Relaxed structures: MgHg2Zn3O6

Films of MgHg2Zn3O6 with (100) faces were cut to different thicknesses. Each has the bulk's composition, and bare surfaces. Indices refer to the conventional cell of the ordered crystal (C2). On the tetragonal axes of the simpler crystal in which Hg and Mg aren't told apart, (100) is of the type {112}. The in-plane lattice was held at the bulk's, and all atoms relaxed.

The (100) surface of MgHg2Zn3O6 (C2), 5.1 Å film, relaxed in PBEsol (VASP):
12
Lattice="4.735 0 0 0 6.7619 0 0 0 16.3834" pbc="T T F"
Hg 3.037 1.885 6.399
O 3.455 3.835 6.551
O 3.423 6.695 6.603
Zn 2.289 5.242 7.005
Mg 4.654 0.182 8.192
O 0.88 1.873 8.154
Zn 4.687 3.563 8.192
O 0.88 5.253 8.23
Zn 2.289 1.885 9.378
O 3.423 0.432 9.78
O 3.455 3.291 9.832
Hg 3.037 5.241 9.985

The (100) surface of MgHg2Zn3O6 (C2), 10.1 Å film, relaxed in PBEsol (VASP):
24
Lattice="4.735 0 0 0 6.7619 0 0 0 21.4505" pbc="T T F"
Hg 3.006 1.842 6.503
O 3.542 3.782 6.457
O 3.449 6.668 6.765
Zn 2.397 5.141 7.024
Zn 0.023 3.484 8.094
O 1.036 1.835 8.234
O 0.929 5.211 8.197
Mg 4.721 0.17 8.269
O 3.397 3.439 9.579
Zn 2.257 1.822 9.767
O 3.656 0.401 9.936
Hg 2.364 5.361 10.094
Hg 4.731 3.593 11.356
O 1.289 1.791 11.514
Zn 4.625 0.37 11.683
O 1.029 5.515 11.871
O 3.404 0.357 13.216
Mg 2.353 2.022 13.182
O 3.296 3.743 13.253
Zn 2.391 5.47 13.356
Zn 0.03 3.813 14.426
O 1.082 2.286 14.686
Hg 0.638 0.35 14.947
O 1.175 5.171 14.994

The (100) surface of MgHg2Zn3O6 (C2), 15.2 Å film, relaxed in PBEsol (VASP):
36
Lattice="4.735 0 0 0 6.7619 0 0 0 26.5176" pbc="T T F"
Hg 3.024 1.887 6.508
O 3.571 3.822 6.473
O 3.473 6.711 6.739
Zn 2.418 5.189 6.997
Zn 0.052 3.511 8.117
Mg 0.008 0.209 8.25
O 0.942 5.247 8.162
O 1.071 1.866 8.253
O 3.454 3.437 9.613
Zn 2.262 1.864 9.809
O 3.668 0.443 9.911
Hg 2.429 5.362 10.011
Hg 4.656 3.606 11.515
Zn 4.676 0.379 11.614
O 1.301 1.835 11.569
O 1.071 5.528 11.759
O 3.38 0.329 13.12
Mg 2.325 2.01 13.259
Zn 2.361 5.391 13.259
O 3.38 3.69 13.398
O 1.071 5.254 14.759
O 1.301 2.185 14.948
Zn 4.676 3.64 14.904
Hg 4.656 0.413 15.003
Hg 2.429 5.419 16.506
O 3.668 3.577 16.607
Zn 2.262 2.156 16.708
O 3.454 0.582 16.905
O 1.071 2.153 18.265
Mg 0.008 3.81 18.268
Zn 0.052 0.508 18.4
O 0.942 5.534 18.355
Zn 2.418 5.593 19.52
O 3.473 4.07 19.778
O 3.571 0.198 20.044
Hg 3.024 2.132 20.01
